Trigonal Ba3P2Se8 from first principles

Ba3P2Se8 was modelled from Ba3P2O8 (R-3m) by replacing O by Se.

How was it computed?
Our DFT code relaxed the cell in r2SCAN, with our DFT code's soft PAW datasets, plane waves to 500 eV, Gaussian smearing of 0.02 eV. That geometry also served for the hybrid HSE06 (our DFT code). A copy was also relaxed with PBEsol (our DFT code).

Computing times, on virtual CPUs of a shared AMD EPYC server
Method | k-points | One run
r2SCAN (our DFT code) | 5×5×5 | 86 s on 1 CPU
PBEsol (our DFT code) | 5×5×5 | 46 s on 1 CPU
r2SCAN+D3(BJ)-ATM (our DFT code) | 5×5×5 | 50 s on 1 CPU
MN12-SX (VASP) | 3×3×3 | not given
HSE06 (our DFT code) | 3×3×3 | 64 s on 2 CPUs
One run is the wall time to compute the 13-atom cell from scratch, at fixed geometry with those k-points, plus any analysis of its bands, orbitals and charges, which differs between methods.

A machine-learned potential finds that this structure, once disturbed, distorts and gains at least 65 meV per atom. The formation energy's elemental references include orthorhombic P.

Where are the atoms?
The crystal is trigonal (R-3m). Its primitive cell in POSCAR format:
Ba3P2Se8
1.0
-6.0218 3.4767 0
0 6.9533 0
-2.0073 -3.4767 -9.1721
Se P Ba
8 2 3
Direct
0.3302 0.3395 0.0093
0.6698 0.6605 0.9907
0.2188 0.0435 0.3057
0.7812 0.9565 0.6943
0.7378 0.0435 0.3057
0.2622 0.9565 0.6943
0.7378 0.5245 0.3057
0.2622 0.4755 0.6943
0.4093 0.1815 0.7722
0.5907 0.8185 0.2278
0 0 0
0.2138 0.5725 0.3587
0.7862 0.4275 0.6413

What does the calculation predict?
Property | r2SCAN | HSE06 | PBEsol
Band gap (eV) | 0.92 | 1.39 | 0.25
Formation energy (eV/atom) | −1.232 | n/a | −1.043
Volume per atom (Å³) | 29.54 | n/a | 28.07
Bulk modulus (GPa) | n/a | n/a | 38

In r2SCAN the gap is direct; the valence edge is mainly Se p; the conduction edge is mainly Se p and P s.

What is known of its stability?
At 0 K, r2SCAN finds it unstable, with imaginary vibration at the zone centre (down to 37i cm⁻¹).